Crystal record: Ba3HfZrO7 (Cmcm)

This crystal was derived from Ba3Hf2O7 (I4/mmm) by replacing 50% of the Hf by Zr in an ordered pattern.

Method
r2SCAN: meta-GGA DFT (VASP), gave the structure
HSE06: hybrid DFT (VASP), at the r2SCAN geometry
PBEsol: plane-wave DFT (VASP), relaxed for itself
MACE-MPA-0: machine-learned potential, relaxed for itself

Computing times, on virtual CPUs of a shared Intel Xeon server
Method | k-points | One run
r2SCAN (VASP) | 4×4×4 | not given
r2SCAN (GPAW) | 4×4×4 | 60 min on 8 CPUs
PBEsol (VASP) | 4×4×4 | not given
SCAN (VASP) | 4×4×4 | not given
LMBJ (VASP) | 4×4×4 | not given
r2SCANh (VASP) | 2×2×2 | not given
HSE06 (VASP) | 2×2×2 | not given
MACE-MPA-0 | n/a | under 1 s on 1 CPU
One run is the wall time to compute the 24-atom cell from scratch, at fixed geometry with those k-points, plus any analysis of its bands, orbitals and charges, which differs between methods.

Structure
The crystal is orthorhombic, Cmcm (No. 63), with a = 5.915 Å, b = 21.819 Å, c = 5.915 Å. Its sites are O 4c (0, 0.2493, 1/4), 4c (0, 0.4428, 1/4), 4c (0, 0.0579, 1/4), 16h (0.248, 0.1540, 0.001); Ba 4c (0, 0.2500, 3/4), 4c (0, 0.5641, 1/4), 4c (0, 0.0637, 3/4); Zr 4c (0, 0.3468, 1/4); Hf 4c (0, 0.1529, 1/4). Hf has 6 O at 2.07 to 2.10 Å; Zr has 6 O at 2.09 to 2.13 Å.

Stability
At 0 K, MACE-MPA-0 finds no imaginary vibration at the zone centre.

Properties
Property | Method and value
Band gap (eV) | r2SCAN gives 3.91, HSE06 gives 4.90, PBEsol gives 3.33
Formation energy (eV/atom) | r2SCAN gives −3.571, PBEsol gives −3.352, MACE-MPA-0 gives −3.334
Volume per atom (Å³) | r2SCAN gives 15.90, PBEsol gives 15.61, MACE-MPA-0 gives 16.45
Bulk modulus (GPa) | MACE-MPA-0 gives 123
Harmonic-mean electron mass (m_e) | r2SCAN gives 0.541, PBEsol gives 0.508

In r2SCAN the gap is direct in this ordered cell; the valence edge is mainly O p; the conduction edge is mainly Zr d and Hf d.